Relaxed structures: TaWMo2

The outermost plane of Mo on both faces of a (010) film of TaWMo2 was replaced by Ti, Nb or Ru. The film has 16 atoms in its cell. They relaxed, at the in-plane lattice that an earlier step gave it.

A (010) film of TaWMo2, about 9 Å thick (on the ordered crystal's own axes), relaxed in PBEsol (VASP):
16
Lattice="8.9352 0 0 0 3.1688 0 0 0 19.7485" pbc="T T F"
Ta 4.468 1.584 6.493
Mo 2.178 0 6.616
Mo 6.757 0 6.616
W 0 1.584 6.57
W 4.468 0 8.717
Mo 2.253 1.584 8.737
Mo 6.682 1.584 8.737
Ta 0 0 8.788
Mo 2.214 0 11.011
Mo 6.721 0 11.011
W 0 1.584 11.032
Ta 4.468 1.584 10.961
Mo 2.289 1.584 13.132
Mo 6.646 1.584 13.132
W 4.468 0 13.178
Ta 0 0 13.255

A (010) film of TaWMo2, about 9 Å thick (on the ordered crystal's own axes), relaxed in LDA (our DFT code):
16
Lattice="8.9352 0 0 0 3.1688 0 0 0 19.7485" pbc="T T F"
Ta 4.468 1.584 6.541
W 0 1.584 6.616
Mo 2.176 0 6.66
Mo 6.759 0 6.66
W 4.468 0 8.731
Ta 0 0 8.803
Mo 2.252 1.584 8.753
Mo 6.683 1.584 8.753
Ta 4.468 1.584 10.946
Mo 2.216 0 10.996
Mo 6.719 0 10.996
W 0 1.584 11.018
W 4.468 0 13.133
Mo 2.292 1.584 13.088
Mo 6.643 1.584 13.088
Ta 0 0 13.207

A (010) film of TaWMo2, about 9 Å thick (on the ordered crystal's own axes), relaxed in r2SCAN (our DFT code):
16
Lattice="8.9352 0 0 0 3.1688 0 0 0 19.7485" pbc="T T F"
W 0 1.584 6.539
Ta 4.468 1.584 6.461
Mo 2.174 0 6.577
Mo 6.761 0 6.577
W 4.468 0 8.704
Mo 2.255 1.584 8.723
Mo 6.68 1.584 8.723
Ta 0 0 8.778
Mo 2.213 0 11.025
Mo 6.722 0 11.025
W 0 1.584 11.044
Ta 4.468 1.584 10.97
W 4.468 0 13.209
Mo 2.294 1.584 13.172
Mo 6.642 1.584 13.172
Ta 0 0 13.288

A (010) film of TaWMo2, about 9 Å thick (on the ordered crystal's own axes), with Ti for the outermost Mo, relaxed in PBEsol (VASP):
16
Lattice="8.9352 0 0 0 3.1688 0 0 0 19.7539" pbc="T T F"
Ta 4.468 1.584 6.512
Ti 2.137 0 6.596
Ti 6.798 0 6.596
W 0 1.584 6.588
W 4.468 0 8.686
Ta 0 0 8.774
Mo 2.259 1.584 8.777
Mo 6.677 1.584 8.777
Mo 2.209 0 10.977
Mo 6.726 0 10.977
Ta 4.468 1.584 10.979
W 0 1.584 11.068
Ta 0 0 13.242
W 4.468 0 13.166
Ti 2.33 1.584 13.157
Ti 6.605 1.584 13.157

A (010) film of TaWMo2, about 9 Å thick (on the ordered crystal's own axes), with Ti for the outermost Mo, relaxed in LDA (our DFT code):
16
Lattice="8.9352 0 0 0 3.1688 0 0 0 19.7539" pbc="T T F"
Ta 4.468 1.584 6.576
Ti 2.131 0 6.659
Ti 6.804 0 6.659
W 0 1.584 6.659
W 4.468 0 8.697
Ta 0 0 8.796
Mo 2.257 1.584 8.789
Mo 6.678 1.584 8.789
Mo 2.211 0 10.965
Mo 6.725 0 10.965
Ta 4.468 1.584 10.958
W 0 1.584 11.057
W 4.468 0 13.095
Ti 2.337 1.584 13.095
Ti 6.599 1.584 13.095
Ta 0 0 13.178

A (010) film of TaWMo2, about 9 Å thick (on the ordered crystal's own axes), with Ti for the outermost Mo, relaxed in r2SCAN (our DFT code):
16
Lattice="8.9352 0 0 0 3.1688 0 0 0 19.7539" pbc="T T F"
W 0 1.584 6.518
Ta 4.468 1.584 6.455
Ti 2.129 0 6.551
Ti 6.806 0 6.551
W 4.468 0 8.672
Ta 0 0 8.758
Mo 2.26 1.584 8.773
Mo 6.675 1.584 8.773
Mo 2.207 0 10.981
Mo 6.728 0 10.981
Ta 4.468 1.584 10.995
W 0 1.584 11.082
W 4.468 0 13.236
Ti 2.339 1.584 13.203
Ti 6.597 1.584 13.203
Ta 0 0 13.299

A (010) film of TaWMo2, about 9 Å thick (on the ordered crystal's own axes), with Nb for the outermost Mo, relaxed in PBEsol (VASP):
16
Lattice="8.9352 0 0 0 3.1688 0 0 0 19.7539" pbc="T T F"
Nb 2.167 0 6.502
Nb 6.768 0 6.502
Ta 4.468 1.584 6.503
W 0 1.584 6.561
W 4.468 0 8.706
Ta 0 0 8.776
Mo 2.253 1.584 8.763
Mo 6.682 1.584 8.763
Mo 2.214 0 10.991
Mo 6.721 0 10.991
W 0 1.584 11.048
Ta 4.468 1.584 10.978
W 4.468 0 13.193
Ta 0 0 13.251
Nb 2.3 1.584 13.252
Nb 6.635 1.584 13.252

A (010) film of TaWMo2, about 9 Å thick (on the ordered crystal's own axes), with Nb for the outermost Mo, relaxed in LDA (our DFT code):
16
Lattice="8.9352 0 0 0 3.1688 0 0 0 19.7539" pbc="T T F"
Nb 2.163 0 6.551
Nb 6.772 0 6.551
W 0 1.584 6.608
Ta 4.468 1.584 6.555
W 4.468 0 8.72
Ta 0 0 8.794
Mo 2.25 1.584 8.778
Mo 6.685 1.584 8.778
Mo 2.217 0 10.975
Mo 6.718 0 10.975
W 0 1.584 11.034
Ta 4.468 1.584 10.96
W 4.468 0 13.146
Ta 0 0 13.199
Nb 2.304 1.584 13.203
Nb 6.631 1.584 13.203

A (010) film of TaWMo2, about 9 Å thick (on the ordered crystal's own axes), with Nb for the outermost Mo, relaxed in r2SCAN (our DFT code):
16
Lattice="8.9352 0 0 0 3.1688 0 0 0 19.7539" pbc="T T F"
Nb 2.164 0 6.456
Nb 6.771 0 6.456
W 0 1.584 6.522
Ta 4.468 1.584 6.465
W 4.468 0 8.693
Ta 0 0 8.762
Mo 2.256 1.584 8.752
Mo 6.679 1.584 8.752
Mo 2.212 0 11.002
Mo 6.724 0 11.002
Ta 4.468 1.584 10.992
W 0 1.584 11.06
W 4.468 0 13.232
Ta 0 0 13.289
Nb 2.304 1.584 13.298
Nb 6.631 1.584 13.298

A (010) film of TaWMo2, about 9 Å thick (on the ordered crystal's own axes), with Ru for the outermost Mo, relaxed in PBEsol (VASP):
16
Lattice="8.9352 0 0 0 3.1688 0 0 0 19.7539" pbc="T T F"
W 0 1.584 6.545
Ta 4.468 1.584 6.463
Ru 2.22 0 6.686
Ru 6.715 0 6.686
W 4.468 0 8.727
Mo 2.261 1.584 8.728
Mo 6.675 1.584 8.728
Ta 0 0 8.766
Mo 2.207 0 11.026
Mo 6.728 0 11.026
W 0 1.584 11.027
Ta 4.468 1.584 10.988
Ru 2.248 1.584 13.068
Ru 6.688 1.584 13.068
W 4.468 0 13.209
Ta 0 0 13.291

A (010) film of TaWMo2, about 9 Å thick (on the ordered crystal's own axes), with Ru for the outermost Mo, relaxed in LDA (our DFT code):
16
Lattice="8.9352 0 0 0 3.1688 0 0 0 19.7539" pbc="T T F"
Ta 4.468 1.584 6.517
W 0 1.584 6.604
Ru 2.227 0 6.731
Ru 6.708 0 6.731
W 4.468 0 8.741
Mo 2.259 1.584 8.745
Mo 6.677 1.584 8.745
Ta 0 0 8.779
Mo 2.209 0 11.009
Mo 6.726 0 11.009
W 0 1.584 11.013
Ta 4.468 1.584 10.975
Ru 2.24 1.584 13.023
Ru 6.695 1.584 13.023
Ta 0 0 13.237
W 4.468 0 13.15

A (010) film of TaWMo2, about 9 Å thick (on the ordered crystal's own axes), with Ru for the outermost Mo, relaxed in r2SCAN (our DFT code):
16
Lattice="8.9352 0 0 0 3.1688 0 0 0 19.7539" pbc="T T F"
Ta 4.468 1.584 6.423
W 0 1.584 6.501
Ru 2.214 0 6.657
Ru 6.721 0 6.657
W 4.468 0 8.714
Mo 2.264 1.584 8.714
Mo 6.671 1.584 8.714
Ta 0 0 8.756
Mo 2.204 0 11.04
Mo 6.732 0 11.04
W 0 1.584 11.04
Ta 4.468 1.584 10.998
Ru 2.253 1.584 13.096
Ru 6.682 1.584 13.096
Ta 0 0 13.331
W 4.468 0 13.253
